Relaxed structures: BiGaO3

Hydrostatic pressure was applied to BiGaO3. The atoms and the lattice relaxed at each pressure.

BiGaO3 (Cm), at 3 GPa, relaxed in r2SCAN (our DFT code):
{"group": "Cm", "cell": {"a": 5.216, "b": 5.199, "c": 4.651, "beta": 92.09}, "sites": [["Bi", "2a", 0.0317, 0, 0.0371], ["Ga", "2a", 0.07, 0.5, 0.479], ["O", "2a", 0.0936, 0.5, 0.8703], ["O", "4b", 0.3225, 0.2523, 0.3424]]}

BiGaO3 (Cm), at 3 GPa, relaxed in PBEsol (our DFT code):
{"group": "Cm", "cell": {"a": 5.185, "b": 5.172, "c": 4.664, "beta": 91.56}, "sites": [["Bi", "2a", 0.0431, 0, 0.0362], ["Ga", "2a", 0.0697, 0.5, 0.4819], ["O", "2a", 0.087, 0.5, 0.8727], ["O", "4b", 0.3202, 0.2511, 0.3402]]}

BiGaO3 (Cm), at 3 GPa, relaxed in r2SCAN+D3(BJ)-ATM (our DFT code):
{"group": "Cm", "cell": {"a": 5.203, "b": 5.188, "c": 4.62, "beta": 91.87}, "sites": [["Bi", "2a", 0.0344, 0, 0.0353], ["Ga", "2a", 0.0696, 0.5, 0.4787], ["O", "2a", 0.0921, 0.5, 0.8722], ["O", "4b", 0.322, 0.252, 0.3425]]}

BiGaO3 (Cm), at 6 GPa, relaxed in r2SCAN (our DFT code):
{"group": "Cm", "cell": {"a": 5.185, "b": 5.174, "c": 4.569, "beta": 91.53}, "sites": [["Bi", "2a", 0.0389, 0, 0.0325], ["Ga", "2a", 0.0691, 0.5, 0.4781], ["O", "2a", 0.0895, 0.5, 0.8753], ["O", "4b", 0.3214, 0.2517, 0.3426]]}

BiGaO3 (Cm), at 6 GPa, relaxed in PBEsol (our DFT code):
{"group": "Cm", "cell": {"a": 5.155, "b": 5.149, "c": 4.58, "beta": 90.9}, "sites": [["Bi", "2a", 0.0521, 0, 0.0314], ["Ga", "2a", 0.0687, 0.5, 0.4811], ["O", "2a", 0.0808, 0.5, 0.8779], ["O", "4b", 0.3193, 0.2506, 0.3404]]}

BiGaO3 (Cm), at 6 GPa, relaxed in r2SCAN+D3(BJ)-ATM (our DFT code):
{"group": "Cm", "cell": {"a": 5.175, "b": 5.165, "c": 4.539, "beta": 91.33}, "sites": [["Bi", "2a", 0.0416, 0, 0.0308], ["Ga", "2a", 0.0688, 0.5, 0.4778], ["O", "2a", 0.0878, 0.5, 0.8771], ["O", "4b", 0.321, 0.2515, 0.3427]]}

BiGaO3 (Cm), at 9 GPa, relaxed in r2SCAN (our DFT code):
{"group": "Cm", "cell": {"a": 5.161, "b": 5.154, "c": 4.493, "beta": 91.04}, "sites": [["Bi", "2a", 0.046, 0, 0.0283], ["Ga", "2a", 0.0684, 0.5, 0.4771], ["O", "2a", 0.0849, 0.5, 0.8799], ["O", "4b", 0.3204, 0.2512, 0.343]]}

BiGaO3 (Cm), at 9 GPa, relaxed in r2SCAN+D3(BJ)-ATM (our DFT code):
{"group": "Cm", "cell": {"a": 5.153, "b": 5.147, "c": 4.464, "beta": 90.87}, "sites": [["Bi", "2a", 0.0484, 0, 0.0267], ["Ga", "2a", 0.0682, 0.5, 0.4765], ["O", "2a", 0.0833, 0.5, 0.8816], ["O", "4b", 0.3201, 0.251, 0.3432]]}

BiGaO3 (Cm), at 12 GPa, relaxed in PBEsol (our DFT code):
{"group": "Cm", "cell": {"a": 5.122, "b": 5.122, "c": 4.42, "beta": 90.04}, "sites": [["Bi", "2a", 0.0671, 0, 0.0222], ["Ga", "2a", 0.068, 0.5, 0.4777], ["O", "2a", 0.0689, 0.5, 0.887], ["O", "4b", 0.3181, 0.25, 0.3422]]}

BiGaO3 (started in Cm), at 12 GPa, relaxed in LDA (SIESTA) (doubtful):
{"group": "P4mm", "cell": {"a": 3.644, "c": 4.273}, "sites": [["Bi", "1a", 0, 0, 0.0095], ["Ga", "1b", 0.5, 0.5, 0.4706], ["O", "1b", 0.5, 0.5, 0.8958], ["O", "2c", 0, 0.5, 0.3477]]}
